Relaxed structures: HfRhNiCu

In HfRhNiCu, every Hf atom was replaced by Ti or Zr. Each began in the structure of HfRhNiCu, and the atoms and the lattice relaxed within its symmetry.

HfRhNiCu (Pmmm), relaxed in OFR2 (VASP):
{"group": "Pmmm", "cell": {"a": 3.585, "b": 3.863, "c": 3.927}, "sites": [["Cu", "1g", 0, 0.5, 0.5], ["Hf", "1a", 0, 0, 0], ["Ni", "1d", 0.5, 0, 0.5], ["Rh", "1f", 0.5, 0.5, 0]]}

HfRhNiCu (Pmmm), relaxed in HSEsol (our DFT code):
{"group": "Pmmm", "cell": {"a": 3.556, "b": 3.852, "c": 3.935}, "sites": [["Cu", "1g", 0, 0.5, 0.5], ["Hf", "1a", 0, 0, 0], ["Ni", "1d", 0.5, 0, 0.5], ["Rh", "1f", 0.5, 0.5, 0]]}

TiRhNiCu (Pmmm), relaxed in PBEsol (our DFT code):
{"group": "Pmmm", "cell": {"a": 3.457, "b": 3.714, "c": 3.87}, "sites": [["Cu", "1g", 0, 0.5, 0.5], ["Ni", "1d", 0.5, 0, 0.5], ["Rh", "1f", 0.5, 0.5, 0], ["Ti", "1a", 0, 0, 0]]}

TiRhNiCu (Pmmm), relaxed in LDA (VASP):
{"group": "Pmmm", "cell": {"a": 3.424, "b": 3.68, "c": 3.839}, "sites": [["Cu", "1g", 0, 0.5, 0.5], ["Ni", "1d", 0.5, 0, 0.5], ["Rh", "1f", 0.5, 0.5, 0], ["Ti", "1a", 0, 0, 0]]}

TiRhNiCu (Pmmm), relaxed in OFR2 (VASP):
{"group": "Pmmm", "cell": {"a": 3.458, "b": 3.725, "c": 3.876}, "sites": [["Cu", "1g", 0, 0.5, 0.5], ["Ni", "1d", 0.5, 0, 0.5], ["Rh", "1f", 0.5, 0.5, 0], ["Ti", "1a", 0, 0, 0]]}

TiRhNiCu (Pmmm), relaxed in HSE06 (our DFT code):
{"group": "Pmmm", "cell": {"a": 3.417, "b": 3.748, "c": 3.933}, "sites": [["Cu", "1g", 0, 0.5, 0.5], ["Ni", "1d", 0.5, 0, 0.5], ["Rh", "1f", 0.5, 0.5, 0], ["Ti", "1a", 0, 0, 0]]}

TiRhNiCu (Pmmm), relaxed in HSEsol (our DFT code):
{"group": "Pmmm", "cell": {"a": 3.393, "b": 3.709, "c": 3.888}, "sites": [["Cu", "1g", 0, 0.5, 0.5], ["Ni", "1d", 0.5, 0, 0.5], ["Rh", "1f", 0.5, 0.5, 0], ["Ti", "1a", 0, 0, 0]]}

ZrRhNiCu (Pmmm), relaxed in PBEsol (our DFT code):
{"group": "Pmmm", "cell": {"a": 3.6, "b": 3.873, "c": 3.949}, "sites": [["Cu", "1g", 0, 0.5, 0.5], ["Ni", "1d", 0.5, 0, 0.5], ["Rh", "1f", 0.5, 0.5, 0], ["Zr", "1a", 0, 0, 0]]}

ZrRhNiCu (Pmmm), relaxed in LDA (VASP):
{"group": "Pmmm", "cell": {"a": 3.57, "b": 3.847, "c": 3.914}, "sites": [["Cu", "1g", 0, 0.5, 0.5], ["Ni", "1d", 0.5, 0, 0.5], ["Rh", "1f", 0.5, 0.5, 0], ["Zr", "1a", 0, 0, 0]]}

ZrRhNiCu (Pmmm), relaxed in OFR2 (VASP):
{"group": "Pmmm", "cell": {"a": 3.605, "b": 3.883, "c": 3.958}, "sites": [["Cu", "1g", 0, 0.5, 0.5], ["Ni", "1d", 0.5, 0, 0.5], ["Rh", "1f", 0.5, 0.5, 0], ["Zr", "1a", 0, 0, 0]]}

ZrRhNiCu (Pmmm), relaxed in HSE06 (our DFT code):
{"group": "Pmmm", "cell": {"a": 3.588, "b": 3.891, "c": 4.009}, "sites": [["Cu", "1g", 0, 0.5, 0.5], ["Ni", "1d", 0.5, 0, 0.5], ["Rh", "1f", 0.5, 0.5, 0], ["Zr", "1a", 0, 0, 0]]}

ZrRhNiCu (Pmmm), relaxed in HSEsol (our DFT code):
{"group": "Pmmm", "cell": {"a": 3.562, "b": 3.854, "c": 3.961}, "sites": [["Cu", "1g", 0, 0.5, 0.5], ["Ni", "1d", 0.5, 0, 0.5], ["Rh", "1f", 0.5, 0.5, 0], ["Zr", "1a", 0, 0, 0]]}

TiRhNiCu (Pmmm), held on the lattice of HfRhNiCu, spin-polarized, relaxed in r2SCAN (our DFT code):
{"group": "Pmmm", "cell": {"a": 3.597, "b": 3.886, "c": 3.952}, "sites": [["Cu", "1g", 0, 0.5, 0.5], ["Ni", "1d", 0.5, 0, 0.5], ["Rh", "1f", 0.5, 0.5, 0], ["Ti", "1a", 0, 0, 0]]}

TiRhNiCu (Pmmm), held on the lattice of HfRhNiCu, spin-polarized, relaxed in PBEsol (our DFT code):
{"group": "Pmmm", "cell": {"a": 3.591, "b": 3.867, "c": 3.92}, "sites": [["Cu", "1g", 0, 0.5, 0.5], ["Ni", "1d", 0.5, 0, 0.5], ["Rh", "1f", 0.5, 0.5, 0], ["Ti", "1a", 0, 0, 0]]}

TiRhNiCu (Pmmm), held on the lattice of HfRhNiCu, spin-polarized, relaxed in LDA (VASP):
{"group": "Pmmm", "cell": {"a": 3.552, "b": 3.829, "c": 3.885}, "sites": [["Cu", "1g", 0, 0.5, 0.5], ["Ni", "1d", 0.5, 0, 0.5], ["Rh", "1f", 0.5, 0.5, 0], ["Ti", "1a", 0, 0, 0]]}

TiRhNiCu (Pmmm), held on the lattice of HfRhNiCu, spin-polarized, relaxed in OFR2 (VASP):
{"group": "Pmmm", "cell": {"a": 3.584, "b": 3.863, "c": 3.927}, "sites": [["Cu", "1g", 0, 0.5, 0.5], ["Ni", "1d", 0.5, 0, 0.5], ["Rh", "1f", 0.5, 0.5, 0], ["Ti", "1a", 0, 0, 0]]}

TiRhNiCu (Pmmm), held on the lattice of HfRhNiCu, spin-polarized, relaxed in HSE06 (our DFT code):
{"group": "Pmmm", "cell": {"a": 3.585, "b": 3.891, "c": 3.98}, "sites": [["Cu", "1g", 0, 0.5, 0.5], ["Ni", "1d", 0.5, 0, 0.5], ["Rh", "1f", 0.5, 0.5, 0], ["Ti", "1a", 0, 0, 0]]}
